Relaxed structures from a DFT study of Cu on Al's site in AlAs (F-43m)

They can include metastable forms and reference structures, such as a clean host or a free molecule. Learned potentials proposed many of the starting structures, and made any amorphous part.

A periodic cell (Al26As27Cu, charge -2), relaxed in r2SCAN:
54
Lattice="-8.5181 0 8.5181 0 8.5181 8.5181 -8.5181 8.5181 0" pbc="T T T"
Cu -8.516 8.519 0.002
As -7.105 7.104 4.245
As -9.944 9.945 4.247
As -4.257 4.269 4.257
Al -5.684 5.692 5.682
Al -8.521 8.521 5.665
Al -11.351 11.361 5.685
As -7.095 4.253 7.096
As -9.939 7.094 7.094
As -4.247 7.101 7.104
As -12.786 9.943 7.094
As -7.096 9.942 7.098
As -9.937 12.798 7.099
Al -8.519 5.662 8.52
Al -11.368 8.518 8.514
Al -5.665 8.52 8.522
Al -8.519 11.372 8.518
Al -14.23 11.323 8.563
Al -11.326 14.228 8.572
As -9.942 4.25 9.943
As -12.791 7.105 9.932
As -7.094 7.095 9.94
As -15.665 9.896 9.888
As -9.939 9.942 9.94
As -4.249 9.945 9.945
As -12.78 12.773 9.928
As -7.099 12.797 9.934
As -9.902 15.662 9.902
Al -14.235 8.57 11.32
Al -16.989 11.322 11.324
Al -8.571 14.229 11.324
Al -11.33 16.989 11.331
Al -11.352 5.696 11.352
Al -8.515 8.518 11.37
Al -11.369 11.362 11.373
Al -5.687 11.361 11.352
Al -14.188 14.179 11.366
As -9.933 7.104 12.793
As -12.775 9.92 12.778
As -7.094 9.94 12.788
As -15.626 12.774 12.775
As -9.924 12.773 12.782
As -12.776 15.619 12.778
Al -11.319 8.569 14.238
Al -8.562 11.321 14.233
Al -14.182 11.361 14.185
Al -16.982 14.23 14.229
Al -11.364 14.176 14.19
Al -14.222 16.989 14.224
As -12.772 12.772 15.63
As -9.884 9.892 15.669
As -15.653 15.664 15.652
Al -11.321 11.32 16.991
Al -14.228 14.231 16.982

A periodic cell (Al26As27Cu, atomic moments summing to 1.2 μB), relaxed in r2SCAN:
54
Lattice="-8.5181 0 8.5181 0 8.5181 8.5181 -8.5181 8.5181 0" pbc="T T T"
Al -2.832 0.029 2.833
Al -5.681 2.848 2.836
Al -8.51 5.701 2.842
Al -2.83 5.661 2.834
Al -8.507 11.326 2.828
Al -5.66 8.518 2.859
As -4.258 4.257 4.26
As -7.089 7.099 4.277
As -9.933 9.94 4.273
Al -5.687 0.03 5.683
Al -2.836 2.849 5.682
Al -11.354 5.679 5.683
Al -5.684 5.661 5.687
Al -8.513 8.515 5.688
As -7.107 4.234 7.102
As -9.933 7.096 7.103
As -4.273 7.103 7.09
As -12.765 9.939 7.102
As -7.099 9.948 7.101
As -9.935 12.79 7.1
Cu -8.523 0.062 8.515
Al -14.198 5.703 8.529
Al -8.518 5.663 8.518
Al -2.831 5.711 8.506
Al -11.349 8.515 8.523
Al -5.685 8.516 8.515
Al -14.212 11.325 8.525
Al -8.516 11.368 8.52
As -9.932 4.234 9.931
As -12.76 7.099 9.947
As -7.105 7.096 9.931
As -15.612 9.857 9.945
As -9.936 9.948 9.935
As -4.269 9.941 9.933
As -12.778 12.782 9.936
As -7.098 12.79 9.939
As -9.904 15.653 9.922
Al -8.522 8.517 11.349
Al -5.684 5.682 11.352
Al -11.357 11.363 11.357
As -9.945 7.103 12.763
As -7.105 9.942 12.765
As -12.777 9.953 12.778
As -15.616 12.782 12.777
As -9.939 12.782 12.776
As -12.778 15.615 12.777
Al -8.527 5.709 14.202
Al -11.367 8.53 14.186
Al -8.543 11.327 14.207
Al -14.196 11.364 14.198
As -9.934 9.865 15.616
As -12.776 12.782 15.618
As -15.635 15.654 15.647
Al -11.344 11.325 17.015

A periodic cell (Al26As27Cu, charge +2), relaxed in r2SCAN:
54
Lattice="-8.5181 0 8.5181 0 8.5181 8.5181 -8.5181 8.5181 0" pbc="T T T"
Al -5.688 2.874 2.831
Al -2.824 5.641 2.832
Al -8.491 5.733 2.849
Al -8.531 11.314 2.844
Al -2.864 0.064 2.861
Al -5.621 8.487 2.894
As -4.258 4.251 4.263
As -7.082 7.096 4.299
As -9.934 9.927 4.298
Al -2.883 8.507 5.635
Al -5.659 0.064 5.653
Al -2.828 2.873 5.689
Al -5.689 5.644 5.693
Al -11.345 5.681 5.691
Al -8.508 8.513 5.71
Al -5.692 11.367 5.693
As -7.115 4.203 7.107
As -9.927 7.08 7.109
As -4.296 7.103 7.085
As -12.74 9.927 7.099
As -7.109 9.955 7.109
As -9.93 12.81 7.106
Cu -8.52 0.091 8.517
Al -8.518 5.652 8.516
Al -2.839 5.741 8.48
Al -11.328 8.514 8.526
Al -5.709 8.517 8.513
Al -14.196 11.313 8.496
Al -2.844 11.316 8.523
Al -8.513 11.392 8.522
Al -14.188 5.733 8.551
As -9.924 4.203 9.924
As -7.116 7.083 9.924
As -4.294 9.93 9.935
As -9.927 9.955 9.925
As -12.776 12.777 9.936
As -7.1 12.813 9.936
As -9.915 15.693 9.93
As -12.733 7.094 9.954
As -15.585 9.797 9.973
Al -5.698 5.685 11.338
Al -8.525 8.52 11.329
Al -11.344 11.367 11.342
As -9.951 7.102 12.742
As -7.102 9.933 12.743
As -12.776 9.973 12.777
As -15.616 12.778 12.782
As -9.94 12.778 12.768
As -12.779 15.584 12.775
Al -8.549 5.739 14.195
Al -8.523 11.317 14.189
As -9.954 9.806 15.599
As -12.78 12.776 15.615
As -15.623 15.692 15.638

A periodic cell (Al26As27Cu, charge -1, atomic moments summing to 0.6 μB), relaxed in r2SCAN:
54
Lattice="-8.5181 0 8.5181 0 8.5181 8.5181 -8.5181 8.5181 0" pbc="T T T"
Al -2.796 0.008 2.793
As -7.099 7.107 4.248
As -9.928 9.952 4.244
As -4.264 4.262 4.255
Al -2.848 2.833 5.673
Al -11.362 5.687 5.674
Al -5.685 5.689 5.675
Al -8.517 8.523 5.667
As -7.101 4.266 7.097
As -9.94 7.113 7.096
As -4.255 7.104 7.091
As -7.095 9.945 7.091
As -12.796 9.95 7.107
As -9.946 12.77 7.089
Cu -8.514 0.026 8.519
Al -8.52 5.682 8.516
Al -11.371 8.523 8.518
Al -5.671 8.52 8.512
Al -8.521 11.359 8.514
Al -11.345 14.208 8.522
Al -14.233 11.351 8.557
As -9.938 4.267 9.936
As -12.792 7.109 9.936
As -7.099 7.11 9.936
As -15.657 9.903 9.903
As -9.945 9.945 9.939
As -4.249 9.95 9.923
As -12.782 12.789 9.936
As -7.099 12.772 9.937
As -9.885 15.612 9.885
Al -11.363 5.689 11.349
Al -14.224 8.566 11.334
Al -16.996 11.353 11.324
Al -8.531 14.205 11.344
Al -5.675 5.688 11.36
Al -8.524 8.521 11.364
Al -11.369 11.367 11.365
Al -5.68 11.352 11.355
As -9.945 7.102 12.778
As -12.777 9.937 12.777
As -7.113 9.951 12.784
As -15.617 12.79 12.771
As -9.941 12.787 12.78
As -12.778 15.645 12.775
Al -5.727 8.524 14.236
Al -11.333 8.562 14.218
Al -8.562 11.349 14.228
Al -14.188 11.368 14.185
Al -17.031 14.205 14.205
As -9.9 9.899 15.65
As -12.773 12.787 15.614
As -15.675 15.612 15.663
Al -11.323 11.349 16.994
Al -14.214 14.206 17.022

A periodic cell (Al26As27Cu, charge +1, atomic moments summing to 0.6 μB), relaxed in r2SCAN:
54
Lattice="-8.5181 0 8.5181 0 8.5181 8.5181 -8.5181 8.5181 0" pbc="T T T"
Al -2.828 0.059 2.823
Al -5.684 2.854 2.834
Al -8.501 5.704 2.844
Al -2.838 5.664 2.831
As -4.26 4.25 4.257
As -7.089 7.098 4.276
As -9.926 9.94 4.271
Al -5.698 0.058 5.685
Al -2.839 2.852 5.679
Al -11.353 5.7 5.684
Al -5.686 5.662 5.681
Al -8.508 8.52 5.689
As -7.114 4.235 7.101
As -9.931 7.104 7.104
As -4.279 7.101 7.082
As -12.769 9.938 7.108
As -7.1 9.953 7.098
As -9.939 12.784 7.095
Cu -8.523 0.07 8.512
Al -5.697 2.824 8.521
Al -14.198 5.708 8.537
Al -8.521 5.674 8.516
Al -2.837 5.715 8.489
Al -11.349 8.52 8.525
Al -5.69 8.521 8.507
Al -8.519 11.372 8.517
As -9.932 4.234 9.925
As -12.762 7.1 9.946
As -7.11 7.104 9.926
As -15.62 9.84 9.939
As -4.272 9.942 9.921
As -9.94 9.953 9.933
As -12.784 12.787 9.937
As -7.1 12.785 9.936
As -9.899 15.64 9.912
Al -5.691 5.7 11.345
Al -8.531 8.521 11.343
Al -17.027 11.343 11.343
Al -14.176 8.523 11.381
Al -11.359 11.372 11.352
As -9.954 7.101 12.756
As -7.118 9.943 12.76
As -12.78 9.961 12.774
As -15.614 12.787 12.773
As -9.95 12.789 12.775
As -12.78 15.623 12.772
Al -8.543 5.714 14.194
Al -11.377 8.534 14.176
Al -8.548 11.344 14.203
Al -14.2 11.373 14.198
As -9.933 9.849 15.615
As -12.776 12.787 15.608
As -15.647 15.643 15.649
Al -11.346 11.342 17.013

A periodic cell (Al26As27Cu, charge +1, atomic moments summing to 1.7 μB), relaxed in r2SCAN:
54
Lattice="-8.5181 0 8.5181 0 8.5181 8.5181 -8.5181 8.5181 0" pbc="T T T"
Cu -0.01 0.017 0.007
Al -5.702 5.7 0.013
Al -0.031 2.827 2.849
Al -5.661 2.854 2.821
Al -2.833 0.023 2.853
Al -8.502 5.683 2.868
Al -5.689 8.523 2.859
As -4.257 4.261 4.26
As -7.102 7.1 4.296
As -9.946 9.938 4.292
Al -5.685 0.025 5.666
Al -8.486 2.828 5.665
Al -2.852 2.852 5.695
Al -11.355 5.673 5.689
Al -5.664 5.681 5.689
Al -8.526 8.522 5.706
Al -5.683 11.363 5.682
As -7.093 4.252 7.1
As -9.947 7.088 7.115
As -4.24 7.111 7.093
As -12.781 9.933 7.102
As -7.098 9.942 7.108
As -9.929 12.783 7.094
Al -5.703 2.815 8.518
Al -8.515 5.672 8.516
Al -2.816 5.702 8.507
Al -11.365 8.52 8.523
Al -5.669 8.526 8.512
Al -8.519 11.369 8.519
As -9.938 4.253 9.933
As -12.793 7.105 9.946
As -7.088 7.091 9.92
As -15.658 9.891 9.946
As -9.941 9.939 9.93
As -4.248 9.937 9.932
As -12.771 12.776 9.934
As -7.109 12.782 9.947
As -9.894 15.64 9.958
Al -11.365 5.677 11.344
Al -5.684 5.675 11.348
Al -8.508 8.522 11.328
Al -11.354 11.36 11.355
As -9.936 7.104 12.742
As -7.088 9.938 12.743
As -12.78 9.949 12.779
As -15.614 12.77 12.767
As -9.944 12.762 12.794
As -12.778 15.597 12.778
Al -8.541 5.69 14.175
Al -11.341 8.533 14.178
As -9.883 9.893 15.609
As -12.787 12.777 15.625
As -15.658 15.649 15.608
Al -11.326 11.335 17.024

A periodic cell (Al63As64Cu, charge -2), relaxed in r2SCAN:
128
Lattice="-11.3574 0 11.3574 0 11.3574 11.3574 -11.3574 11.3574 0" pbc="T T T"
As -9.943 9.94 4.238
As -12.781 12.778 4.24
As -4.259 4.261 4.258
As -7.101 7.104 4.256
Al -5.68 5.683 5.678
Al -8.532 8.533 5.665
Al -11.36 11.357 5.652
Al -14.187 14.187 5.668
As -7.1 4.261 7.098
As -9.938 7.097 7.094
As -4.258 7.104 7.1
As -12.777 9.939 7.093
As -7.096 9.939 7.094
As -15.621 12.78 7.094
As -9.941 12.776 7.093
As -12.779 15.623 7.094
Al -8.53 5.669 8.529
Al -11.362 8.513 8.513
Al -5.668 8.532 8.53
Al -14.201 11.354 8.513
Al -8.514 11.361 8.513
Al -17.047 14.188 8.528
Al -11.355 14.201 8.513
Al -14.185 17.05 8.53
As -9.937 4.242 9.938
As -12.775 7.093 9.94
As -7.095 7.097 9.937
As -15.621 9.939 9.937
As -9.937 9.937 9.936
As -4.24 9.938 9.942
As -18.474 12.778 9.935
As -12.779 12.779 9.936
As -7.094 12.775 9.941
As -15.621 15.623 9.936
As -9.94 15.622 9.939
As -12.777 18.477 9.939
Cu -11.358 0.004 11.357
Al -11.358 5.651 11.358
Al -14.201 8.513 11.354
Al -8.514 8.513 11.361
Al -17.061 11.357 11.355
Al -11.358 11.357 11.357
Al -5.653 11.357 11.36
Al -19.914 14.157 11.404
Al -14.202 14.201 11.36
Al -8.513 14.201 11.354
Al -17.038 17.035 11.372
Al -11.358 17.061 11.357
Al -14.159 19.912 11.409
As -21.341 12.736 12.731
As -12.738 21.34 12.736
As -12.778 4.241 12.778
As -15.621 7.097 12.778
As -9.94 7.093 12.775
As -18.477 9.94 12.772
As -12.779 9.937 12.778
As -7.094 9.939 12.777
As -15.622 12.775 12.774
As -9.937 12.779 12.778
As -4.242 12.778 12.78
As -18.458 15.614 12.77
As -12.776 15.621 12.775
As -7.096 15.623 12.778
As -15.617 18.456 12.773
As -9.941 18.477 12.774
Al -14.186 5.669 14.185
Al -17.049 8.533 14.183
Al -11.354 8.513 14.201
Al -19.918 11.405 14.154
Al -14.202 11.36 14.201
Al -8.514 11.354 14.201
Al -22.669 14.157 14.158
Al -17.047 14.196 14.199
Al -11.361 14.201 14.202
Al -5.669 14.187 14.186
Al -19.874 17.023 14.198
Al -14.201 17.042 14.201
Al -8.531 17.05 14.184
Al -17.029 19.869 14.2
Al -11.41 19.913 14.157
Al -14.162 22.664 14.161
As -12.779 7.097 15.621
As -15.621 9.939 15.62
As -9.938 9.939 15.621
As -18.459 12.769 15.613
As -12.774 12.775 15.622
As -7.096 12.78 15.62
As -21.303 15.614 15.614
As -15.615 15.611 15.616
As -9.937 15.623 15.62
As -18.457 18.452 15.615
As -12.773 18.456 15.616
As -15.618 21.298 15.617
Al -14.184 8.533 17.048
Al -17.036 11.375 17.036
Al -19.873 14.196 17.025
Al -14.199 14.196 17.049
Al -8.53 14.187 17.047
Al -22.7 17.036 17.035
Al -17.036 17.03 17.037
Al -11.374 17.035 17.037
Al -19.872 19.869 17.044
Al -14.2 19.869 17.028
Al -17.037 22.701 17.036
Al -11.355 11.356 17.062
As -12.773 9.939 18.476
As -15.613 12.768 18.46
As -9.935 12.777 18.474
As -18.456 15.611 18.457
As -12.769 15.613 18.459
As -21.299 18.456 18.456
As -15.615 18.452 18.457
As -18.455 21.298 18.455
Al -14.155 11.403 19.918
Al -17.024 14.195 19.874
Al -11.403 14.156 19.915
Al -19.871 17.042 19.871
Al -14.198 17.022 19.874
Al -22.664 19.912 19.914
Al -17.043 19.869 19.872
Al -19.91 22.664 19.91
As -12.732 12.734 21.341
As -15.614 15.613 21.303
As -18.456 18.456 21.299
As -21.336 21.34 21.334
Al -14.158 14.156 22.669
Al -17.035 17.035 22.699
Al -19.915 19.913 22.662

A periodic cell (Al63As64Cu, charge -1, atomic moments summing to 0.6 μB), relaxed in r2SCAN:
128
Lattice="-11.3574 0 11.3574 0 11.3574 11.3574 -11.3574 11.3574 0" pbc="T T T"
As -9.932 9.938 4.248
As -12.761 12.784 4.24
As -4.257 4.257 4.255
As -7.1 7.097 4.258
Al -5.68 5.676 5.677
Al -14.194 8.521 5.671
Al -8.523 8.524 5.673
Al -11.353 11.355 5.661
Al -14.189 14.186 5.665
As -7.102 4.257 7.1
As -9.938 7.098 7.097
As -4.261 7.097 7.096
As -12.776 9.943 7.094
As -7.094 9.938 7.094
As -15.619 12.778 7.097
As -9.936 12.778 7.092
As -12.778 15.613 7.089
Al -8.528 5.672 8.526
Al -11.359 8.518 8.514
Al -5.673 8.524 8.522
Al -14.199 11.355 8.516
Al -8.513 11.359 8.512
Al -17.053 14.185 8.527
Al -11.355 14.197 8.512
Al -14.201 17.026 8.515
Al -11.353 19.882 8.535
As -9.943 4.252 9.94
As -12.777 7.103 9.938
As -7.098 7.098 9.936
As -15.622 9.943 9.94
As -9.937 9.941 9.935
As -4.245 9.939 9.93
As -12.778 12.779 9.936
As -7.092 12.777 9.935
As -15.627 15.612 9.937
As -9.936 15.617 9.935
As -12.785 18.441 9.928
As -18.479 12.782 9.954
Cu -11.354 0.032 11.358
Al -11.358 5.671 11.357
Al -14.201 8.518 11.356
Al -8.515 8.518 11.358
Al -17.056 11.355 11.362
Al -11.358 11.357 11.357
Al -5.66 11.354 11.351
Al -19.913 14.182 11.404
Al -14.203 14.196 11.359
Al -8.513 14.196 11.353
Al -17.038 17.037 11.363
Al -11.358 17.039 11.356
Al -14.172 19.886 11.361
Al -8.543 19.885 11.351
As -12.711 21.284 12.717
As -12.773 4.252 12.773
As -15.619 7.098 12.777
As -9.938 7.103 12.776
As -18.472 9.94 12.782
As -12.78 9.94 12.778
As -7.094 9.943 12.774
As -21.328 12.744 12.753
As -15.623 12.777 12.778
As -9.938 12.779 12.777
As -4.238 12.782 12.759
As -18.457 15.624 12.778
As -12.78 15.617 12.778
As -7.09 15.612 12.775
As -9.932 18.442 12.784
As -15.614 18.46 12.772
Al -14.135 22.71 14.137
Al -14.189 5.672 14.187
Al -17.045 8.525 14.19
Al -11.357 8.518 14.199
Al -5.67 8.522 14.193
Al -19.903 11.399 14.173
Al -14.203 11.359 14.201
Al -8.517 11.355 14.197
Al -22.669 14.187 14.166
Al -17.044 14.2 14.201
Al -11.361 14.196 14.201
Al -5.664 14.185 14.186
Al -19.872 17.04 14.2
Al -14.199 17.041 14.198
Al -8.517 17.026 14.197
Al -11.363 19.882 14.178
As -12.779 7.098 15.616
As -15.622 9.937 15.619
As -9.94 9.942 15.62
As -18.455 12.775 15.618
As -12.78 12.777 15.621
As -7.097 12.777 15.616
As -21.293 15.626 15.618
As -15.617 15.62 15.617
As -9.939 15.613 15.623
As -18.452 18.468 15.618
As -12.774 18.458 15.615
As -15.595 21.309 15.595
Al -14.194 8.523 17.04
Al -8.521 8.521 17.043
Al -17.036 11.37 17.036
Al -5.679 11.356 17.035
Al -19.871 14.201 17.029
Al -14.201 14.2 17.044
Al -8.527 14.185 17.048
Al -22.709 17.037 17.034
Al -17.036 17.041 17.036
Al -11.365 17.036 17.037
Al -11.363 11.354 17.052
As -12.784 9.937 18.465
As -15.617 12.774 18.454
As -9.955 12.783 18.473
As -18.454 15.62 18.455
As -12.779 15.625 18.454
As -21.299 18.458 18.455
As -15.619 18.468 18.454
As -18.478 21.309 18.476
Al -14.169 11.398 19.899
Al -8.581 11.352 19.934
Al -17.027 14.2 19.871
Al -11.404 14.184 19.907
Al -19.874 17.041 19.873
Al -14.2 17.039 19.872
Al -17.045 19.879 19.878
As -12.745 12.741 21.321
As -15.616 15.623 21.294
As -18.459 18.46 21.299
As -21.363 21.283 21.353
Al -14.159 14.181 22.668
Al -17.035 17.036 22.707

A periodic cell (Al26As27Cu, charge -2), relaxed in HSE06:
54
Lattice="-8.5181 0 8.5181 0 8.5181 8.5181 -8.5181 8.5181 0" pbc="T T T"
Cu -8.516 8.516 0.001
As -7.097 7.102 4.234
As -9.942 9.944 4.245
As -4.264 4.273 4.261
Al -5.689 5.696 5.689
Al -8.517 8.515 5.659
Al -11.351 11.361 5.683
As -7.093 4.24 7.094
As -9.939 7.101 7.1
As -4.236 7.102 7.099
As -12.792 9.947 7.09
As -7.099 9.94 7.098
As -9.938 12.803 7.098
Al -8.515 5.658 8.516
Al -11.378 8.519 8.519
Al -5.661 8.516 8.519
Al -8.516 11.378 8.519
Al -14.227 11.323 8.572
Al -11.326 14.228 8.576
As -9.939 4.247 9.94
As -12.799 7.1 9.938
As -7.1 7.1 9.941
As -15.664 9.904 9.891
As -9.936 9.94 9.938
As -4.243 9.942 9.942
As -12.777 12.774 9.929
As -7.099 12.806 9.94
As -9.909 15.66 9.906
Al -11.351 5.691 11.35
Al -14.234 8.579 11.317
Al -16.984 11.324 11.326
Al -5.684 11.36 11.348
Al -8.579 14.231 11.326
Al -11.332 16.983 11.334
Al -8.517 8.519 11.38
Al -11.369 11.359 11.373
Al -14.19 14.179 11.365
As -9.938 7.099 12.797
As -12.776 9.918 12.78
As -7.09 9.948 12.794
As -15.627 12.774 12.776
As -9.925 12.772 12.78
As -12.776 15.616 12.778
Al -11.315 8.576 14.237
Al -8.572 11.319 14.232
Al -14.182 11.361 14.185
Al -16.977 14.229 14.229
Al -11.361 14.177 14.191
Al -14.22 16.983 14.221
As -12.772 12.774 15.628
As -15.647 15.659 15.647
As -9.89 9.898 15.669
Al -11.323 11.323 16.986
Al -14.227 14.228 16.977

A periodic cell (Al26As27Cu, charge -1, net moment 1 μB), relaxed in HSE06:
54
Lattice="-8.5181 0 8.5181 0 8.5181 8.5181 -8.5181 8.5181 0" pbc="T T T"
As -7.093 7.103 4.247
As -9.927 9.949 4.242
As -4.26 4.26 4.254
Al -2.845 2.827 5.673
Al -5.68 5.685 5.679
Al -8.513 8.52 5.665
As -7.098 4.264 7.099
As -9.937 7.11 7.097
As -4.245 7.101 7.09
As -12.796 9.947 7.109
As -7.091 9.943 7.091
As -9.944 12.767 7.09
Cu -8.511 0.021 8.523
Al -8.518 5.678 8.519
Al -11.371 8.518 8.521
Al -5.662 8.518 8.511
Al -8.518 11.354 8.516
Al -11.34 14.205 8.525
Al -14.229 11.35 8.561
As -9.938 4.26 9.937
As -12.792 7.105 9.941
As -7.096 7.111 9.936
As -15.647 9.914 9.912
As -9.945 9.943 9.943
As -4.241 9.947 9.925
As -12.776 12.788 9.934
As -7.094 12.768 9.941
As -9.883 15.61 9.888
Al -14.223 8.565 11.334
Al -16.992 11.352 11.328
Al -8.527 14.202 11.344
Al -11.313 17.032 11.313
Al -11.356 5.687 11.351
Al -8.523 8.517 11.368
Al -5.677 11.344 11.358
Al -11.367 11.367 11.37
Al -14.191 14.202 11.361
As -9.945 7.102 12.787
As -12.774 9.93 12.777
As -7.11 9.946 12.79
As -15.616 12.788 12.777
As -9.932 12.787 12.78
As -12.775 15.641 12.777
Al -5.723 8.513 14.238
Al -11.329 8.564 14.222
Al -8.558 11.349 14.228
Al -14.181 11.366 14.186
Al -17.027 14.203 14.208
Al -11.36 14.199 14.193
As -9.9 9.909 15.645
As -12.774 12.787 15.622
As -15.671 15.609 15.664
Al -11.322 11.346 16.991
Al -14.213 14.204 17.025

A periodic cell (Al26As27Cu, net moment 2 μB), relaxed in HSE06:
54
Lattice="-8.5181 0 8.5181 0 8.5181 8.5181 -8.5181 8.5181 0" pbc="T T T"
Al -2.836 0.039 2.837
Al -5.68 2.844 2.837
Al -8.506 5.697 2.844
Al -2.826 5.658 2.831
Al -5.657 8.518 2.862
As -4.259 4.261 4.259
As -7.085 7.097 4.274
As -9.929 9.946 4.271
Al -5.684 0.04 5.68
Al -2.837 2.849 5.681
Al -11.352 5.674 5.685
Al -5.686 5.659 5.692
Al -8.511 8.512 5.685
As -7.109 4.229 7.1
As -9.931 7.095 7.105
As -4.268 7.104 7.085
As -12.766 9.945 7.106
As -7.1 9.946 7.102
As -9.936 12.79 7.098
Cu -8.523 0.07 8.515
Al -14.196 5.699 8.534
Al -8.518 5.656 8.518
Al -2.834 5.706 8.501
Al -11.351 8.512 8.524
Al -5.681 8.514 8.514
Al -14.215 11.327 8.53
Al -8.516 11.368 8.521
As -9.934 4.228 9.929
As -7.105 7.097 9.93
As -9.935 9.946 9.935
As -4.264 9.949 9.926
As -12.774 12.782 9.935
As -7.096 12.79 9.941
As -9.915 15.642 9.933
As -12.763 7.098 9.952
As -15.604 9.86 9.955
Al -17.02 11.329 11.343
Al -5.686 5.677 11.35
Al -8.522 8.514 11.354
Al -11.354 11.363 11.357
As -9.952 7.104 12.767
As -12.778 9.957 12.776
As -7.111 9.95 12.769
As -15.618 12.783 12.781
As -9.937 12.786 12.773
As -12.778 15.613 12.777
Al -8.532 5.705 14.198
Al -11.369 8.535 14.184
Al -8.553 11.328 14.21
Al -14.196 11.363 14.2
As -9.941 9.868 15.607
As -12.781 12.785 15.62
As -15.625 15.643 15.635
Al -11.339 11.326 17.003

A periodic cell (Al26As27Cu, charge +2), relaxed in HSE06:
54
Lattice="-8.5181 0 8.5181 0 8.5181 8.5181 -8.5181 8.5181 0" pbc="T T T"
Al -5.688 2.871 2.833
Al -2.826 5.641 2.833
Al -8.533 11.321 2.842
Al -2.868 0.085 2.866
Al -8.481 5.724 2.851
Al -5.61 8.472 2.909
As -4.256 4.248 4.26
As -7.085 7.093 4.304
As -9.93 9.935 4.297
Al -5.654 0.085 5.649
Al -2.895 8.496 5.624
Al -2.83 2.871 5.688
Al -5.686 5.638 5.689
Al -11.341 5.683 5.696
Al -8.51 8.514 5.708
Al -5.695 11.363 5.698
As -7.118 4.211 7.107
As -9.923 7.084 7.11
As -4.301 7.101 7.083
As -12.739 9.932 7.106
As -7.109 9.951 7.11
As -9.929 12.803 7.105
Cu -8.518 0.107 8.519
Al -8.52 5.653 8.519
Al -2.841 5.734 8.469
Al -11.326 8.512 8.525
Al -5.706 8.517 8.513
Al -14.199 11.319 8.492
Al -2.839 11.319 8.52
Al -8.515 11.381 8.521
Al -14.189 5.727 8.56
As -9.927 4.208 9.924
As -7.115 7.088 9.921
As -4.292 9.939 9.929
As -9.927 9.951 9.927
As -12.775 12.777 9.94
As -7.102 12.804 9.934
As -9.929 15.683 9.945
As -12.73 7.094 9.951
As -15.566 9.791 9.994
Al -5.7 5.688 11.336
Al -8.524 8.516 11.33
Al -11.338 11.365 11.34
As -9.952 7.103 12.74
As -7.111 9.939 12.744
As -12.777 9.984 12.775
As -15.612 12.779 12.783
As -9.941 12.782 12.769
As -12.778 15.582 12.776
Al -8.559 5.732 14.191
Al -8.525 11.323 14.193
As -9.968 9.797 15.578
As -12.782 12.778 15.614
As -15.611 15.682 15.622

A periodic cell (Al26As27Cu, charge +1, net moment 1 μB), relaxed in HSE06:
54
Lattice="-8.5181 0 8.5181 0 8.5181 8.5181 -8.5181 8.5181 0" pbc="T T T"
Al -5.677 5.703 0.031
Al -2.831 0.073 2.827
Al -5.681 2.849 2.835
Al -8.491 5.7 2.848
Al -2.832 5.66 2.831
Al -5.655 8.519 2.864
As -4.263 4.255 4.255
As -7.084 7.098 4.277
As -9.923 9.945 4.273
Al -5.696 0.074 5.683
Al -2.842 2.855 5.675
Al -11.351 5.696 5.686
Al -5.686 5.661 5.687
Al -8.508 8.516 5.688
As -7.117 4.233 7.099
As -9.932 7.104 7.105
As -4.277 7.107 7.079
As -12.765 9.945 7.111
As -7.1 9.951 7.096
As -9.939 12.78 7.096
Cu -8.524 0.076 8.513
Al -5.699 2.826 8.52
Al -8.521 5.671 8.514
Al -2.842 5.709 8.479
Al -11.35 8.517 8.527
Al -5.69 8.519 8.506
Al -8.518 11.366 8.518
As -9.933 4.233 9.922
As -7.112 7.105 9.924
As -4.269 9.948 9.912
As -9.941 9.952 9.934
As -12.781 12.786 9.938
As -7.099 12.78 9.938
As -9.91 15.625 9.925
As -12.759 7.099 9.952
As -15.611 9.846 9.951
Al -5.692 5.699 11.342
Al -8.531 8.52 11.344
Al -17.028 11.348 11.344
Al -11.358 11.369 11.354
As -9.957 7.106 12.756
As -12.782 9.961 12.772
As -7.125 9.951 12.763
As -15.611 12.789 12.775
As -9.948 12.793 12.769
As -12.78 15.621 12.775
Al -8.554 5.707 14.187
Al -11.378 8.537 14.174
Al -8.557 11.348 14.206
Al -14.199 11.37 14.198
As -9.938 9.85 15.607
As -12.783 12.792 15.609
As -15.636 15.626 15.637
Al -11.342 11.345 17.003

A periodic cell (Al26As27Cu, charge -2), relaxed in DD-RSH-CAM:
54
Lattice="-8.5181 0 8.5181 0 8.5181 8.5181 -8.5181 8.5181 0" pbc="T T T"
Cu -8.516 8.513 0.002
As -7.097 7.102 4.233
As -9.942 9.945 4.245
As -4.264 4.273 4.261
Al -5.689 5.696 5.688
Al -8.517 8.514 5.659
Al -11.351 11.361 5.683
As -7.093 4.241 7.093
As -9.939 7.102 7.1
As -4.236 7.102 7.098
As -12.792 9.947 7.09
As -7.099 9.94 7.098
As -9.939 12.803 7.098
Al -8.515 5.658 8.516
Al -11.378 8.519 8.519
Al -5.661 8.516 8.519
Al -8.516 11.378 8.519
Al -14.224 11.326 8.571
Al -11.33 14.225 8.577
As -9.939 4.247 9.941
As -12.799 7.1 9.938
As -7.1 7.1 9.94
As -15.656 9.914 9.899
As -9.936 9.94 9.937
As -4.243 9.943 9.943
As -12.777 12.773 9.931
As -7.099 12.807 9.94
As -9.92 15.651 9.917
Al -14.231 8.58 11.32
Al -16.985 11.327 11.329
Al -5.684 11.36 11.348
Al -8.58 14.227 11.329
Al -11.336 16.984 11.338
Al -11.351 5.691 11.35
Al -8.517 8.519 11.38
Al -11.368 11.358 11.373
Al -14.19 14.179 11.365
As -9.938 7.099 12.798
As -12.776 9.92 12.78
As -7.09 9.948 12.793
As -15.625 12.774 12.776
As -9.926 12.771 12.78
As -12.776 15.614 12.778
Al -11.318 8.577 14.234
Al -8.572 11.322 14.229
Al -14.183 11.36 14.186
Al -16.977 14.225 14.225
Al -11.361 14.177 14.191
Al -14.216 16.984 14.217
As -12.772 12.773 15.627
As -15.636 15.65 15.636
As -9.897 9.908 15.662
Al -11.326 11.326 16.987
Al -14.224 14.224 16.976
